Ba4MnCoO6 (Cc)

The starting structure is that of Ba2MnO3 (Cc), with the Mn on one of its sites replaced by Co.

Method
VASP relaxed the atoms and the lattice in PBE+U, with PBE PAW potentials (O, Mn_pv, Co, Ba_sv_GW), a 520 eV cutoff, Gaussian smearing of 0.05 eV, U = 3.9 eV on Mn d, U = 3.32 eV on Co d and 4×4×2 k-points along the computed cell's own vectors. r2SCAN was run once at that geometry, with no U, from the same starting spins. The spins are collinear and spin–orbit coupling is left out, so no moment has an orbital part. An atom's moment is the part within a sphere round it, so the atoms' moments needn't add up to the cell's. In a test, such moments on V to Ni lay typically 0.2 to 0.4 μB from measured ordered moments. In a test, a search of spin orders like the one below ended with antiparallel spins for three in four known antiferromagnets, and with parallel ones for seven in eight ferromagnets.

Computing times, on virtual CPUs of a shared server
Method | k-points | Work | Runs | Total CPU time
PBE+U (VASP) | 4×4×2 | 1 cell of 24 atoms, relaxed | 6 | 8.4 h
r2SCAN (VASP) | 4×4×2 | 1 cell of 24 atoms, fixed geometry | 1 | 96 min
A total includes any relaxation, mostly from another method's geometry, and further runs for band edges, spin states, other properties or references, whose cells and meshes can differ.

The PBE+U formation energy is against the pure elements, each relaxed by the same method but with no U on Mn or Co. It includes the fitted corrections of Wang et al. (2021) that the Materials Project uses: −0.687 eV for each O, −1.668 eV for each Mn and −1.638 eV for each Co. In a test on known compounds, such values lay typically 0.05 eV per atom from measured enthalpies, and over 0.18 in one case of ten. It doesn't show whether the crystal is stable against other compounds.

Results
Net spin moment of the 24-atom cell: PBE+U gives 4.00 μB, r2SCAN gives 3.99 μB
Formation energy: PBE+U gives −2.523 eV/atom
Volume: PBE+U gives 18.09 Å³ per atom

In PBE+U the state given has antiparallel spins that don't cancel, and a gap at the computed k-points. Its spins started with sizes of 5 μB on Mn and 4 μB on Co. The crystal was first relaxed from a start with parallel spins, and two other patterns of signs were then tried at that geometry. The lower lay 48 meV per atom of Co or Mn below the first state, so it was relaxed in its turn and is the one given. The first had parallel spins, with a net moment of 16.00 μB for this cell. An order that wasn't tried may lie lower. The relaxation kept the symmetry of the atoms and their starting spins. Any distortions of under 0.02 Å were then averaged out.

Structure
The crystal is monoclinic (Cc). Its 24-atom cell in POSCAR format:
Ba4MnCoO6
1.0
2.9619 -5.7937 0.0004
2.9619 5.7937 0.0004
-0.7725 0 12.6483
O Mn Co Ba
12 2 2 8
Direct
0.6379 0.4382 0.3684
0.4382 0.6379 0.8684
0.9135 0.2543 0.0344
0.2543 0.9135 0.5344
0.1584 0.3568 0.6483
0.3568 0.1584 0.1483
0.8861 0.0815 0.437
0.0815 0.8861 0.937
0.7575 0.7749 0.1514
0.7749 0.7575 0.6514
0.6136 0.2623 0.7723
0.2623 0.6136 0.2723
0.4803 0.4876 0.2361
0.4876 0.4803 0.7361
0.0305 0.0356 0.0664
0.0356 0.0305 0.5664
0.7908 0.2013 0.2514
0.2013 0.7908 0.7514
0.3204 0.7349 0.0528
0.7349 0.3204 0.5528
0.4229 0.6326 0.4778
0.6326 0.4229 0.9778
0.1035 0.8956 0.3299
0.8956 0.1035 0.8299

Spin moments in μB, in the same order of atoms:
PBE+U: 0.03 0.03 −0.05 −0.05 −0.02 −0.02 −0.05 −0.05 −0.02 −0.02 0.02 0.02 4.43 4.43 −2.57 −2.57 0.00 0.00 0.01 0.01 0.00 0.00 0.00 0.00
r2SCAN: 0.06 0.06 −0.07 −0.07 −0.01 −0.01 −0.07 −0.07 −0.01 −0.01 0.04 0.04 4.26 4.26 −2.48 −2.48 0.00 0.00 0.01 0.01 0.00 0.00 0.01 0.01